Relaxed structures: Zn2Sn2PBi2Sb

Superlattices of Zn2Sn2PBi2Sb and Zn2Pb2PBi2Sb were built with (001) interfaces. Each has n planes of Sn and then n of Pb, and n was varied. Indices refer to the conventional cell of the ordered crystal (P1). Each stands free: its atoms and lattice relaxed, so the two kinds of layer share one in-plane lattice. The two pure crystals are given unstrained, in the same structure.

Zn2SnPbPBi2Sb (P1), 2 + 2 superlattice, relaxed in PBEsol (VASP):
16
Lattice="6.2027 -0.0009 -0.0212 -0.0148 6.3023 -0.0011 -0.1726 -0.0012 12.5039" pbc="T T T"
P 3.045 1.356 0.007
Zn 1.762 6.246 1.377
Sn 4.509 2.868 1.498
Sb 2.762 4.492 3.034
Bi 0.254 1.41 3.1
Pb 4.573 6.064 4.692
Zn 1.214 3.288 4.798
P 6.064 4.478 6.234
Bi 2.937 1.707 6.253
Zn 4.872 3.054 7.631
Pb 1.416 5.97 7.832
Sb 5.884 1.396 9.377
Bi 3.379 4.454 9.49
Zn 4.256 0.195 11.044
Sn 1.455 2.902 11.015
Bi 5.933 4.776 12.448
